Relaxed structures: La3ScZn4

In La3ScZn4, one Sc atom in 4 was replaced by Ti or Zr. All runs used one cell of 32 atoms, in which the atoms and the lattice relaxed.

La3ScZn4 (P4/mmm), relaxed in r2SCAN:
{"group": "P4/mmm", "cell": {"a": 3.537, "c": 15.454}, "sites": [["La", "1a", 0, 0, 0], ["La", "2g", 0, 0, 0.2669], ["Sc", "1b", 0, 0, 0.5], ["Zn", "2h", 0.5, 0.5, 0.1336], ["Zn", "2h", 0.5, 0.5, 0.4076]]}

La3ScZn4 (P4/mmm), relaxed in PBEsol:
{"group": "P4/mmm", "cell": {"a": 3.478, "c": 15.257}, "sites": [["La", "1a", 0, 0, 0], ["La", "2g", 0, 0, 0.2665], ["Sc", "1b", 0, 0, 0.5], ["Zn", "2h", 0.5, 0.5, 0.1332], ["Zn", "2h", 0.5, 0.5, 0.4062]]}

La3ScZn4 (P4/mmm), relaxed in r2SCAN+SOC:
{"group": "P4/mmm", "cell": {"a": 3.554, "c": 15.323}, "sites": [["La", "1a", 0, 0, 0], ["La", "2g", 0, 0, 0.2662], ["Sc", "1b", 0, 0, 0.5], ["Zn", "2h", 0.5, 0.5, 0.1329], ["Zn", "2h", 0.5, 0.5, 0.4073]]}

La3ScZn4 (P4/mmm), relaxed in HSE06:
{"group": "P4/mmm", "cell": {"a": 3.646, "c": 14.952}, "sites": [["La", "1a", 0, 0, 0], ["La", "2g", 0, 0, 0.2623], ["Sc", "1b", 0, 0, 0.5], ["Zn", "2h", 0.5, 0.5, 0.1284], ["Zn", "2h", 0.5, 0.5, 0.4036]]}

Ti substituting for Sc in La3ScZn4 (P4/mmm), 1 in 4, relaxed in r2SCAN:
{"group": "I4/mmm", "cell": {"a": 7.055, "c": 30.528}, "sites": [["La", "4d", 0, 0.5, 0.25], ["La", "4e", 0, 0, 0.1215], ["La", "4e", 0, 0, 0.2387], ["La", "4e", 0, 0, 0.3917], ["La", "8g", 0, 0.5, 0.1177], ["Sc", "2b", 0, 0, 0.5], ["Sc", "4c", 0, 0.5, 0], ["Ti", "2a", 0, 0, 0], ["Zn", "16m", 0.2089, 0.2089, 0.3158], ["Zn", "16m", 0.2305, 0.2305, 0.0461]]}

Ti substituting for Sc in La3ScZn4 (P4/mmm), 1 in 4, relaxed in PBEsol:
{"group": "I4/mmm", "cell": {"a": 6.942, "c": 30.151}, "sites": [["La", "4d", 0, 0.5, 0.25], ["La", "4e", 0, 0, 0.1221], ["La", "4e", 0, 0, 0.2389], ["La", "4e", 0, 0, 0.3908], ["La", "8g", 0, 0.5, 0.1175], ["Sc", "2b", 0, 0, 0.5], ["Sc", "4c", 0, 0.5, 0], ["Ti", "2a", 0, 0, 0], ["Zn", "16m", 0.2132, 0.2132, 0.3158], ["Zn", "16m", 0.2311, 0.2311, 0.0467]]}

Ti substituting for Sc in La3ScZn4 (P4/mmm), 1 in 4, relaxed in r2SCAN+SOC:
{"group": "I4/mmm", "cell": {"a": 7.058, "c": 30.504}, "sites": [["La", "4d", 0, 0.5, 0.25], ["La", "4e", 0, 0, 0.1213], ["La", "4e", 0, 0, 0.2386], ["La", "4e", 0, 0, 0.3916], ["La", "8g", 0, 0.5, 0.1178], ["Sc", "2b", 0, 0, 0.5], ["Sc", "4c", 0, 0.5, 0], ["Ti", "2a", 0, 0, 0], ["Zn", "16m", 0.2089, 0.2089, 0.3158], ["Zn", "16m", 0.2308, 0.2308, 0.046]]}

Ti substituting for Sc in La3ScZn4 (P4/mmm), 1 in 4, relaxed in HSE06:
{"group": "I4/mmm", "cell": {"a": 7.192, "c": 30.204}, "sites": [["La", "4d", 0, 0.5, 0.25], ["La", "4e", 0, 0, 0.1199], ["La", "4e", 0, 0, 0.2417], ["La", "4e", 0, 0, 0.3888], ["La", "8g", 0, 0.5, 0.1181], ["Sc", "2b", 0, 0, 0.5], ["Sc", "4c", 0, 0.5, 0], ["Ti", "2a", 0, 0, 0], ["Zn", "16m", 0.2196, 0.2196, 0.3149], ["Zn", "16m", 0.2342, 0.2342, 0.0468]]}

Zr substituting for Sc in La3ScZn4 (P4/mmm), 1 in 4, relaxed in r2SCAN:
{"group": "I4/mmm", "cell": {"a": 7.142, "c": 30.218}, "sites": [["La", "4d", 0, 0.5, 0.25], ["La", "4e", 0, 0, 0.121], ["La", "4e", 0, 0, 0.2393], ["La", "4e", 0, 0, 0.3876], ["La", "8g", 0, 0.5, 0.1178], ["Sc", "2b", 0, 0, 0.5], ["Sc", "4c", 0, 0.5, 0], ["Zn", "16m", 0.2151, 0.2151, 0.3146], ["Zn", "16m", 0.2446, 0.2446, 0.0471], ["Zr", "2a", 0, 0, 0]]}

Zr substituting for Sc in La3ScZn4 (P4/mmm), 1 in 4, relaxed in PBEsol:
{"group": "I4/mmm", "cell": {"a": 7.034, "c": 29.795}, "sites": [["La", "4d", 0, 0.5, 0.25], ["La", "4e", 0, 0, 0.121], ["La", "4e", 0, 0, 0.2406], ["La", "4e", 0, 0, 0.3869], ["La", "8g", 0, 0.5, 0.1178], ["Sc", "2b", 0, 0, 0.5], ["Sc", "4c", 0, 0.5, 0], ["Zn", "16m", 0.2215, 0.2215, 0.3149], ["Zn", "16m", 0.245, 0.245, 0.0477], ["Zr", "2a", 0, 0, 0]]}

Zr substituting for Sc in La3ScZn4 (P4/mmm), 1 in 4, relaxed in r2SCAN+SOC:
{"group": "I4/mmm", "cell": {"a": 7.143, "c": 30.205}, "sites": [["La", "4d", 0, 0.5, 0.25], ["La", "4e", 0, 0, 0.121], ["La", "4e", 0, 0, 0.2396], ["La", "4e", 0, 0, 0.3876], ["La", "8g", 0, 0.5, 0.1178], ["Sc", "2b", 0, 0, 0.5], ["Sc", "4c", 0, 0.5, 0], ["Zn", "16m", 0.216, 0.216, 0.3147], ["Zn", "16m", 0.2446, 0.2446, 0.047], ["Zr", "2a", 0, 0, 0]]}

Zr substituting for Sc in La3ScZn4 (P4/mmm), 1 in 4, relaxed in HSE06:
{"group": "I4/mmm", "cell": {"a": 7.268, "c": 29.946}, "sites": [["La", "4d", 0, 0.5, 0.25], ["La", "4e", 0, 0, 0.1198], ["La", "4e", 0, 0, 0.2446], ["La", "4e", 0, 0, 0.3846], ["La", "8g", 0, 0.5, 0.1181], ["Sc", "2b", 0, 0, 0.5], ["Sc", "4c", 0, 0.5, 0], ["Zn", "16m", 0.2314, 0.2314, 0.3143], ["Zn", "16m", 0.247, 0.247, 0.0479], ["Zr", "2a", 0, 0, 0]]}
